Relaxed structures: VSnS3Se

In VSnS3Se, every V atom was replaced by Ti, Nb or Ta. Each began in the structure of VSnS3Se, and the atoms and the lattice relaxed within its symmetry.

NbSnS3Se (P3m1), relaxed in PBE+D3(BJ) (GPAW):
{"group": "P3m1", "cell": {"a": 3.541, "c": 11.788}, "sites": [["Nb", "1a", 0, 0, 0.1291], ["S", "1b", "1/3", "2/3", 0.0054], ["S", "1b", "1/3", "2/3", 0.4872], ["S", "1c", "2/3", "1/3", 0.2524], ["Se", "1a", 0, 0, 0.7593], ["Sn", "1c", "2/3", "1/3", 0.6167]]}

TaSnS3Se (P3m1), relaxed in PBE+D3(BJ) (GPAW):
{"group": "P3m1", "cell": {"a": 3.54, "c": 11.862}, "sites": [["S", "1b", "1/3", "2/3", 0.0062], ["S", "1b", "1/3", "2/3", 0.4883], ["S", "1c", "2/3", "1/3", 0.2512], ["Se", "1a", 0, 0, 0.7585], ["Sn", "1c", "2/3", "1/3", 0.6169], ["Ta", "1a", 0, 0, 0.1289]]}

TaSnS3Se (P3m1), held on the lattice of VSnS3Se, relaxed in PBE+D3(BJ) (GPAW):
{"group": "P3m1", "cell": {"a": 3.516, "c": 11.514}, "sites": [["S", "1b", "1/3", "2/3", 0.0026], ["S", "1b", "1/3", "2/3", 0.4838], ["S", "1c", "2/3", "1/3", 0.2555], ["Se", "1a", 0, 0, 0.7623], ["Sn", "1c", "2/3", "1/3", 0.6165], ["Ta", "1a", 0, 0, 0.1293]]}
